Ti4Mn2Ag3O13 (C2/m)

The starting structure is that of Na3Ti6O13 (C2/m), with the Ti on one of its sites replaced by Mn, and Na replaced by Ag.

VASP relaxed the atoms and the lattice in PBE+U, with PBE PAW potentials (O, Ti_pv, Mn_pv, Ag), a 520 eV cutoff, Gaussian smearing of 0.05 eV, U = 3.9 eV on Mn d and 6×6×3 k-points along the computed cell's own vectors. r2SCAN was run once at that geometry, with no U, from the same starting spins. The spins are collinear and spin–orbit coupling is left out, so no moment has an orbital part. An atom's moment is the part within a sphere round it, so the atoms' moments needn't add up to the cell's. In a test, such moments on V to Ni lay typically 0.2 to 0.4 μB from measured ordered moments. In a test, a search of spin orders like the one below ended with antiparallel spins for three in four known antiferromagnets, and with parallel ones for seven in eight ferromagnets.

Computing times, on virtual CPUs of a shared Intel Xeon server
Method | k-points | Work | Runs | Total CPU time
PBE+U (VASP) | 6×6×3 | 1 cell of 22 atoms, relaxed | 7 | 6.2 h
r2SCAN (VASP) | 6×6×3 | 1 cell of 22 atoms, fixed geometry | 1 | 1.8 h
A total includes any relaxation, mostly from another method's geometry, and further runs for band edges, spin states, other properties or references, whose cells and meshes can differ.

A machine-learned potential finds that the relaxed structure, once disturbed, distorts and gains about 14 meV per atom or more. In a metal, r2SCAN tends to overstate moments. The PBE+U formation energy is against the pure elements, each relaxed by the same method but with no U on Mn. It includes the fitted corrections of Wang et al. (2021) that the Materials Project uses: −0.687 eV for each O and −1.668 eV for each Mn. In a test on known compounds, such values lay typically 0.05 eV per atom from measured enthalpies, and over 0.18 in one case of ten. It doesn't show whether the crystal is stable against other compounds.

Net spin moment of the 22-atom cell: PBE+U gives 7.00 μB, r2SCAN gives 7.00 μB
Formation energy: PBE+U gives −2.384 eV/atom
Volume: PBE+U gives 11.94 Å³ per atom

In PBE+U the state given has parallel spins, and no gap or one of under 0.1 eV. Its spins started with sizes of 0.6 μB on Ti and 5 μB on Mn. The crystal was first relaxed from a start with parallel spins, and one other pattern of signs was then tried at that geometry. The first state is the one given. The other had antiparallel spins that cancel, and lay 2 meV per atom of Mn above it. So small a difference leaves the true order open. The relaxation kept the symmetry of the atoms and their starting spins. Any distortions of under 0.02 Å were then averaged out.

The crystal is monoclinic (C2/m). Its 22-atom cell in fractional coordinates:
a, b, c = 3.841, 7.595, 9.54 Å; α, β, γ = 102.37°, 90°, 104.65°
O 0.2439 0.4877 0.2483
O 0.7561 0.5123 0.7517
O 0.0609 0.1218 0.2757
O 0.9391 0.8782 0.7243
O 0.2969 0.5939 0.588
O 0.7031 0.4061 0.412
O 0.1171 0.2342 0.5823
O 0.8829 0.7658 0.4177
O 0.3462 0.6924 0.8932
O 0.6538 0.3076 0.1068
O 0.1535 0.3069 0.8884
O 0.8465 0.6931 0.1116
O 0 0 0
Ti 0.1283 0.2565 0.0676
Ti 0.8717 0.7435 0.9324
Ti 0.1626 0.3253 0.4141
Ti 0.8374 0.6747 0.5859
Mn 0.2271 0.4543 0.7458
Mn 0.7729 0.5457 0.2542
Ag 0.4623 0.9246 0.1999
Ag 0.5377 0.0754 0.8001
Ag 0.5 0 0.5

Spin moments in μB, in the same order of atoms:
PBE+U: −0.02 −0.02 0.00 0.00 −0.05 −0.05 −0.05 −0.05 −0.05 −0.05 −0.03 −0.03 −0.01 0.04 0.04 0.03 0.03 3.56 3.56 0.00 0.00 0.00
r2SCAN: 0.04 0.04 0.00 0.00 −0.03 −0.03 −0.02 −0.02 −0.02 −0.02 0.00 0.00 0.00 0.05 0.05 0.03 0.03 3.36 3.36 0.00 0.00 0.00